Relaxed structures: BaGeO3

Hydrostatic pressure was applied to BaGeO3. The atoms and the lattice relaxed at each pressure.

BaGeO3 (Pm-3m), unstable to distortion according to a learned potential, relaxed in r2SCAN (VASP):
{"group": "Pm-3m", "cell": {"a": 3.921}, "sites": [["Ba", "1b", 0.5, 0.5, 0.5], ["Ge", "1a", 0, 0, 0], ["O", "3d", 0, 0, 0.5]]}

BaGeO3 (Pm-3m), unstable to distortion according to a learned potential, relaxed in PBEsol (VASP):
{"group": "Pm-3m", "cell": {"a": 3.909}, "sites": [["Ba", "1b", 0.5, 0.5, 0.5], ["Ge", "1a", 0, 0, 0], ["O", "3d", 0, 0, 0.5]]}

BaGeO3 (Pm-3m), unstable to distortion according to a learned potential, relaxed in LDA (ABINIT):
{"group": "Pm-3m", "cell": {"a": 3.874}, "sites": [["Ba", "1b", 0.5, 0.5, 0.5], ["Ge", "1a", 0, 0, 0], ["O", "3d", 0, 0, 0.5]]}

BaGeO3 (Pm-3m), at 2 GPa, relaxed in r2SCAN (VASP):
{"group": "Pm-3m", "cell": {"a": 3.905}, "sites": [["Ba", "1b", 0.5, 0.5, 0.5], ["Ge", "1a", 0, 0, 0], ["O", "3d", 0, 0, 0.5]]}

BaGeO3 (Pm-3m), at 2 GPa, relaxed in PBEsol (VASP):
{"group": "Pm-3m", "cell": {"a": 3.894}, "sites": [["Ba", "1b", 0.5, 0.5, 0.5], ["Ge", "1a", 0, 0, 0], ["O", "3d", 0, 0, 0.5]]}

BaGeO3 (Pm-3m), at 2 GPa, relaxed in LDA (ABINIT):
{"group": "Pm-3m", "cell": {"a": 3.86}, "sites": [["Ba", "1b", 0.5, 0.5, 0.5], ["Ge", "1a", 0, 0, 0], ["O", "3d", 0, 0, 0.5]]}

BaGeO3 (Pm-3m), at 4 GPa, relaxed in r2SCAN (VASP):
{"group": "Pm-3m", "cell": {"a": 3.89}, "sites": [["Ba", "1b", 0.5, 0.5, 0.5], ["Ge", "1a", 0, 0, 0], ["O", "3d", 0, 0, 0.5]]}

BaGeO3 (Pm-3m), at 4 GPa, relaxed in PBEsol (VASP):
{"group": "Pm-3m", "cell": {"a": 3.88}, "sites": [["Ba", "1b", 0.5, 0.5, 0.5], ["Ge", "1a", 0, 0, 0], ["O", "3d", 0, 0, 0.5]]}

BaGeO3 (Pm-3m), at 4 GPa, relaxed in LDA (ABINIT):
{"group": "Pm-3m", "cell": {"a": 3.846}, "sites": [["Ba", "1b", 0.5, 0.5, 0.5], ["Ge", "1a", 0, 0, 0], ["O", "3d", 0, 0, 0.5]]}

BaGeO3 (Pm-3m), at 8 GPa, relaxed in r2SCAN (VASP):
{"group": "Pm-3m", "cell": {"a": 3.865}, "sites": [["Ba", "1b", 0.5, 0.5, 0.5], ["Ge", "1a", 0, 0, 0], ["O", "3d", 0, 0, 0.5]]}

BaGeO3 (Pm-3m), at 8 GPa, relaxed in PBEsol (VASP):
{"group": "Pm-3m", "cell": {"a": 3.853}, "sites": [["Ba", "1b", 0.5, 0.5, 0.5], ["Ge", "1a", 0, 0, 0], ["O", "3d", 0, 0, 0.5]]}

BaGeO3 (Pm-3m), at 8 GPa, relaxed in LDA (ABINIT):
{"group": "Pm-3m", "cell": {"a": 3.821}, "sites": [["Ba", "1b", 0.5, 0.5, 0.5], ["Ge", "1a", 0, 0, 0], ["O", "3d", 0, 0, 0.5]]}
